Relaxed structures: RuWO5

Films of RuWO5 with (010) faces were cut to different thicknesses. Each has the bulk's composition, and bare surfaces. Indices refer to the conventional cell of the ordered crystal (Amm2). The in-plane lattice was held at the bulk's, and all atoms relaxed.

The (010) surface of RuWO5 (Amm2), 3.9 Å film, relaxed in PBEsol (Quantum ESPRESSO):
14
Lattice="3.7375 0 0 0 12.2966 0 0 0 14.9545" pbc="T T F"
O 0 11.607 5.931
O 1.869 1.315 6.45
O 0 6.691 6.535
Ru 0 1.288 6.633
O 1.869 4.875 6.922
O 0 3.102 7.209
W 0 4.938 7.312
W 0 11.087 7.643
O 0 9.25 7.746
O 1.869 11.023 8.032
Ru 0 7.436 8.321
O 0 0.543 8.42
O 1.869 7.463 8.504
O 0 5.458 9.023

The (010) surface of RuWO5 (Amm2), 5.9 Å film, relaxed in PBEsol (Quantum ESPRESSO):
21
Lattice="3.7375 0 0 0 12.2966 0 0 0 16.9089" pbc="T T F"
O 1.869 4.973 6.04
O 1.869 1.232 6.38
O 0 3.137 6.515
W 0 4.954 6.541
Ru 0 1.209 6.563
O 0 6.833 6.616
O 0 11.578 6.639
O 0 0.82 8.454
O 0 5.159 8.454
O 1.869 7.321 8.454
Ru 0 7.397 8.454
O 0 9.226 8.454
W 0 11.047 8.454
O 1.869 11.092 8.454
Ru 0 1.209 10.346
O 0 6.833 10.293
O 0 11.578 10.27
O 0 3.137 10.394
W 0 4.954 10.368
O 1.869 1.232 10.529
O 1.869 4.973 10.868

The (010) surface of RuWO5 (Amm2), 7.8 Å film, relaxed in PBEsol (Quantum ESPRESSO):
28
Lattice="3.7375 0 0 0 12.2966 0 0 0 18.8634" pbc="T T F"
O 1.869 4.972 6.112
O 1.869 1.241 6.434
O 0 11.463 6.422
O 0 6.88 6.458
Ru 0 1.257 6.595
W 0 5.01 6.635
O 0 3.169 6.651
O 0 9.251 8.226
W 0 11.044 8.16
O 0 5.235 8.439
Ru 0 7.326 8.418
O 1.869 7.31 8.432
O 0 0.781 8.498
O 1.869 11.137 8.481
Ru 0 1.177 10.446
O 1.869 1.162 10.431
O 1.869 4.988 10.382
O 0 6.929 10.365
O 0 11.383 10.424
O 0 3.103 10.638
W 0 4.896 10.704
O 0 9.317 12.212
W 0 11.159 12.228
Ru 0 7.405 12.269
O 0 0.732 12.405
O 0 5.315 12.441
O 1.869 7.39 12.43
O 1.869 11.12 12.751

The (010) surface of RuWO5 (Amm2), 9.8 Å film, relaxed in PBEsol (Quantum ESPRESSO):
35
Lattice="3.7375 0 0 0 12.2966 0 0 0 20.8179" pbc="T T F"
O 1.869 4.957 6.036
O 1.869 1.233 6.449
O 0 6.857 6.418
W 0 5.001 6.534
Ru 0 1.228 6.624
O 0 3.159 6.582
O 0 11.523 6.672
O 0 5.191 8.381
Ru 0 7.3 8.427
O 1.869 7.26 8.422
O 0 9.212 8.37
W 0 11.006 8.433
O 0 0.806 8.499
O 1.869 11.09 8.6
Ru 0 1.257 10.409
O 1.869 1.284 10.409
O 0 3.191 10.409
W 0 4.982 10.409
O 1.869 5.07 10.409
O 0 7.004 10.409
O 0 11.535 10.409
O 1.869 11.09 12.218
O 0 0.806 12.319
O 0 5.191 12.436
Ru 0 7.3 12.391
O 1.869 7.26 12.396
O 0 9.212 12.448
W 0 11.006 12.385
O 0 11.523 14.146
Ru 0 1.228 14.194
O 0 3.159 14.236
W 0 5.001 14.284
O 1.869 1.233 14.369
O 0 6.857 14.4
O 1.869 4.957 14.782
